Magnetic moments of TmDyFe6 (P63/mmc)

The starting structure is that of HoGdAl6 (P63/mmc), with Ho replaced by Tm, Al replaced by Fe, and Gd replaced by Dy.

VASP relaxed the atoms and the lattice in PBE, with PBE PAW potentials (Fe_pv, Dy_3, Tm_3), a 520 eV cutoff, Gaussian smearing of 0.1 eV and 5×5×3 k-points along the computed cell's own vectors. The spins are collinear and spin–orbit coupling is left out, so no moment has an orbital part. An atom's moment is the part within a sphere round it, so the atoms' moments needn't add up to the cell's. In a test, such moments on V to Ni lay typically 0.2 to 0.4 μB from measured ordered moments. In a test, a search of spin orders like the one below ended with antiparallel spins for three in four known antiferromagnets, and with parallel ones for seven in eight ferromagnets.

Computing times, on virtual CPUs of a shared Intel Xeon server
Method | k-points | Work | Runs | Total CPU time
PBE (VASP) | 5×5×3 | 1 cell of 16 atoms, relaxed | 4 | 10 h
A total includes any relaxation, mostly from another method's geometry, and further runs for band edges, spin states, other properties or references, whose cells and meshes can differ.

A machine-learned potential finds that the relaxed structure, once disturbed, distorts and gains about 58 meV per atom or more. The 4f electrons of Dy are frozen in the core, as in Dy³⁺, so no computed moment includes theirs. By Hund's rules the free ion has 10 μB, from spin and orbit together, and a crystal's field can lower that. The 4f electrons of Tm are frozen in the core, as in Tm³⁺, so no computed moment includes theirs. By Hund's rules the free ion has 7 μB, from spin and orbit together, and a crystal's field can lower that. The PBE formation energy is against the pure elements, each relaxed by the same method, and has no fitted corrections. In a test on known compounds, such values lay typically 0.05 eV per atom from measured enthalpies, and over 0.18 in one case of ten.

The crystal is hexagonal, P63/mmc (No. 194), with a = 5.762 Å, c = 8.624 Å. These and the sites are of the conventional cell, and the computed one has 16 atoms.

Element | Site | Position | Spin moment in PBE, without the 4f electrons of Dy and Tm (μB)
Fe | 6h | 0.3930, 0.1965, 1/4 | 2.36
Fe | 6g | 0, 1/2, 0 | 2.35
Dy | 2c | 1/3, 2/3, 1/4 | −0.37
Tm | 2a | 0, 0, 0 | −0.28

Net spin moment of the 16-atom cell, without the 4f electrons of Dy and Tm: PBE gives 27.10 μB
Formation energy: PBE gives 0.172 eV/atom
Volume: PBE gives 15.50 Å³ per atom

In PBE the state given has antiparallel spins that don't cancel, and no gap or one of under 0.1 eV. Its spins started with sizes of 3 μB on Fe. The crystal was first relaxed from a start with parallel spins, and two other patterns of signs were then tried at that geometry. The first state is the one given. The nearest other had antiparallel spins that don't cancel, with a net moment of 1.60 μB for this cell, and lay 255 meV per atom of Fe above it. An order that wasn't tried may lie lower. The relaxation kept the symmetry of the atoms and their starting spins. Any distortions of under 0.02 Å were then averaged out.

As the formation energy is positive, the crystal is unstable against its elements in this method.